Crystal record: Mn2S3O8 (C2/c)

The starting structure is that of Zn2Te3O8 (C2/c), with Zn replaced by Mn, and Te replaced by S.

Method
VASP relaxed the atoms and the lattice in PBE+U, with PBE PAW potentials (O, S, Mn_pv), a 520 eV cutoff, Gaussian smearing of 0.05 eV, U = 3.9 eV on Mn d and 5×5×2 k-points along the computed cell's own vectors. r2SCAN was run once at that geometry, with no U, from the same starting spins. The spins are collinear and spin–orbit coupling is left out, so no moment has an orbital part. An atom's moment is the part within a sphere round it, so the atoms' moments needn't add up to the cell's. In a test, such moments on V to Ni lay typically 0.2 to 0.4 μB from measured ordered moments. In a test, a search of spin orders like the one below ended with antiparallel spins for three in four known antiferromagnets, and with parallel ones for seven in eight ferromagnets.

Computing times, on virtual CPUs of a shared Intel Xeon server
Method | k-points | Work | Runs | Total CPU time
PBE+U (VASP) | 5×5×2 | 1 cell of 26 atoms, relaxed | 6 | 3.4 h
r2SCAN (VASP) | 5×5×2 | 1 cell of 26 atoms, fixed geometry | 1 | 69 min
A total includes any relaxation, mostly from another method's geometry, and further runs for band edges, spin states, other properties or references, whose cells and meshes can differ.

The PBE+U formation energy is against the pure elements, each relaxed by the same method but with no U on Mn. It includes the fitted corrections of Wang et al. (2021) that the Materials Project uses: −0.687 eV for each O and −1.668 eV for each Mn. In a test on known compounds, such values lay typically 0.05 eV per atom from measured enthalpies, and over 0.18 in one case of ten. It doesn't show whether the crystal is stable against other compounds.

Structure
The crystal is monoclinic (C2/c). Its 26-atom cell in JSON:
{"lattice_angstrom": [[6.777, -2.7252, -0.1612], [6.777, 2.7252, -0.1612], [-2.4048, 0.0, 11.7971]], "species": ["O", "O", "O", "O", "O", "O", "O", "O", "O", "O", "O", "O", "O", "O", "O", "O", "S", "S", "S", "S", "S", "S", "Mn", "Mn", "Mn", "Mn"], "fractional": [[0.7377, 0.7669, 0.9625], [0.2331, 0.2623, 0.5375], [0.2623, 0.2331, 0.0375], [0.7669, 0.7377, 0.4625], [0.0677, 0.5225, 0.8213], [0.4775, 0.9323, 0.6787], [0.9323, 0.4775, 0.1787], [0.5225, 0.0677, 0.3213], [0.7539, 0.0055, 0.8657], [0.9945, 0.2461, 0.6343], [0.8277, 0.0258, 0.17], [0.9742, 0.1723, 0.33], [0.1723, 0.9742, 0.83], [0.0258, 0.8277, 0.67], [0.0055, 0.7539, 0.3657], [0.2461, 0.9945, 0.1343], [0.947, 0.053, 0.75], [0.053, 0.947, 0.25], [0.7422, 0.947, 0.4247], [0.053, 0.2578, 0.0753], [0.2578, 0.053, 0.5753], [0.947, 0.7422, 0.9247], [0.6242, 0.8912, 0.1424], [0.1088, 0.3758, 0.3576], [0.3758, 0.1088, 0.8576], [0.8912, 0.6242, 0.6424]]}

Spin moments in μB, in the same order of atoms:
PBE+U: 0.01 −0.01 −0.01 0.01 0.00 0.00 0.00 0.00 −0.01 0.01 0.00 0.00 0.00 0.00 −0.01 0.01 0.00 0.00 0.00 0.00 0.00 0.00 4.65 −4.65 −4.65 4.65
r2SCAN: 0.01 −0.01 −0.01 0.01 0.00 0.00 0.00 0.00 −0.01 0.01 0.00 0.00 0.00 0.00 −0.01 0.01 0.00 0.00 0.00 0.00 0.00 0.00 4.58 −4.58 −4.58 4.58

Results
Net spin moment of the 26-atom cell: PBE+U gives 0.00 μB, r2SCAN gives 0.00 μB
Formation energy: PBE+U gives −1.767 eV/atom
Volume: PBE+U gives 16.68 Å³ per atom

In PBE+U the state given has antiparallel spins that cancel, and a gap at the computed k-points. Its spins started with sizes of 5 μB on Mn. The crystal was first relaxed from a start with parallel spins, and two other patterns of signs were then tried at that geometry. The lower lay 5 meV per atom of Mn below the first state, so it was relaxed in its turn and is the one given. The first had parallel spins, with a net moment of 20.00 μB for this cell. So small a difference leaves the true order open. The relaxation kept the symmetry of the atoms and their starting spins. Any distortions of under 0.02 Å were then averaged out.